Relaxed structures: InGa2AlO6

In InGa2AlO6, every O atom was replaced by S or Se. Each began in the structure of InGa2AlO6, and the atoms and the lattice relaxed within its symmetry.

InGa2AlS6 (R3), relaxed in PBE (VASP):
{"group": "R3", "cell": {"a": 6.295, "c": 16.955}, "sites": [["Al", "3a", 0, 0, 0.6489], ["Ga", "3a", 0, 0, 0.1476], ["Ga", "3a", 0, 0, 0.8557], ["In", "3a", 0, 0, 0.3564], ["S", "9b", 0.012, 0.3186, 0.2472], ["S", "9b", 0.0209, 0.7209, 0.7499]]}

InGa2AlSe6 (R3), relaxed in PBE (VASP):
{"group": "R3", "cell": {"a": 6.669, "c": 17.972}, "sites": [["Al", "3a", 0, 0, 0.351], ["Ga", "3a", 0, 0, 0.1437], ["Ga", "3a", 0, 0, 0.8537], ["In", "3a", 0, 0, 0.645], ["Se", "9b", 0.0287, 0.3502, 0.4192], ["Se", "9b", 0.0528, 0.6842, 0.9163]]}
